Ca3Ag3SbPAs (P-6)

This crystal was modelled from Ca3Ag3P2As (P-62m; itself made from CaAgP by substitution) by replacing 50% of the P by Sb in an ordered pattern.

How was it computed?
VASP relaxed the cell in PBEsol, with PBE PAW potentials (P, Ca_sv, As, Ag, Sb), a 450 eV cutoff, Gaussian smearing of 0.02 eV. A copy was also relaxed with the machine-learned potential PET-OMAD-S+D3(BJ).

Computing times, on virtual CPUs of a shared server
Method | k-points | One run
PBEsol (VASP) | 4×4×6 | 2.1 min on 1 CPU
r2SCAN (VASP) | 4×4×6 | 6.6 min on 1 CPU
PBE0 (VASP) | 2×2×3 | 6.6 min on 1 CPU
PET-OMAD-S+D3(BJ) | n/a | under 1 s on 1 CPU
One run is the wall time to compute the 9-atom cell from scratch, at fixed geometry with those k-points, plus any analysis of its bands, orbitals and charges, which differs between methods.

The formation energy's elemental references include orthorhombic P.

Where are the atoms?
The crystal is hexagonal (P-6). Its primitive cell in JSON:
{"lattice_angstrom": [[7.1578, 0.0, 0.0], [-3.5789, 6.1989, 0.0], [0.0, 0.0, 4.3044]], "species": ["Sb", "P", "Ca", "Ca", "Ca", "As", "Ag", "Ag", "Ag"], "fractional": [[0.3333, 0.6667, 0.0], [0.6667, 0.3333, 0.0], [0.5963, 0.0147, 0.5], [0.4184, 0.4037, 0.5], [0.9853, 0.5816, 0.5], [0.0, 0.0, 0.5], [0.2565, 0.0151, 0.0], [0.7586, 0.7435, 0.0], [0.9849, 0.2414, 0.0]]}

What does the calculation predict?
Formation energy (eV/atom): PBEsol gives −0.759, PET-OMAD-S+D3(BJ) gives −0.804
Volume per atom (Å³): PBEsol gives 21.22, PET-OMAD-S+D3(BJ) gives 20.09
Bulk modulus (GPa): PET-OMAD-S+D3(BJ) gives 74

It has no band gap in PBEsol.

What is known of its stability?
At 0 K, PBEsol finds no imaginary vibration at the zone centre. Its PBEsol energy of mixing from Ca3Ag3P2As and Ca3Ag3Sb2As in the P31m structure is +12 meV/atom.